Computed properties of Mg2ZnSi2GeP6 (Cm)

Mg2ZnSi2GeP6 was built from MgGeN2 (P3m1; itself made from AlN by substitution) by replacing 66.7% of the Ge by Si in an ordered pattern, then replacing N by P, then replacing 33.3% of the Mg by Zn in an ordered pattern.

The geometry is from r2SCAN (VASP, 500 eV cutoff) under symmetry constraints. Values from PBEsol (VASP) and the machine-learned potential SevenNet-l3i5 follow a separate relaxation.

Computing times, on virtual CPUs of a shared server
Method | k-points | One run
r2SCAN (VASP) | 5×6×6 | not given
r2SCAN (GPAW) | 5×6×6 | 9.6 min on 8 CPUs
PBEsol (VASP) | 5×6×6 | not given
TPSS (VASP) | 5×6×6 | not given
SevenNet-l3i5 | n/a | under 1 s on 1 CPU
One run is the wall time to compute the 12-atom cell from scratch, at fixed geometry with those k-points, plus any analysis of its bands, orbitals and charges, which differs between methods.

The density of states is a broadened average over interpolated bands, and can be 20% or more from the value at the Fermi level itself. The formation energy's elemental references include orthorhombic P. The k-mesh alone can make changes of about 3% in the density of states, so its trend here is hardly resolved. A review of the runs doubts the density of states, as the average over energy may be far from the value at the Fermi level itself, and can even change the other way.

Formation energy (eV/atom): r2SCAN gives −0.260, PBEsol gives −0.169, SevenNet-l3i5 gives −0.235
Volume per atom (Å³): r2SCAN gives 20.89, PBEsol gives 20.76, SevenNet-l3i5 gives 21.54
Bulk modulus (GPa): SevenNet-l3i5 gives 57
Density of states within 0.4 eV of E_F (states/eV per atom): r2SCAN gives 0.17, PBEsol gives 0.25

It has no band gap in r2SCAN.

At 0 K, SevenNet-l3i5 finds no imaginary vibration at the zone centre. Its r2SCAN energy of mixing from Mg3Si2GeP6 and Zn3Si2GeP6 in the P31m structure is +6 meV/atom.

The crystal is monoclinic (Cm). Its primitive cell in POSCAR format:
Mg2ZnSi2GeP6
1.0
0.0062 -0.0036 6.4728
0.0025 6.6894 -0.0036
-5.7894 3.3425 -0.0073
P Zn Mg Si Ge
6 1 2 2 1
Direct
0.857 0.0145 0.9862
0.8767 0.3333 0.3457
0.857 0.6522 0.6674
0.3698 0.3333 0.6772
0.3869 0.6772 0.9896
0.3869 0.9895 0.3334
0.9881 0.3333 0.6699
0.9868 0.672 0.9955
0.9868 0.9947 0.3342
0.5261 0.0038 0.9963
0.5261 0.6628 0.6668
0.5317 0.3333 0.3379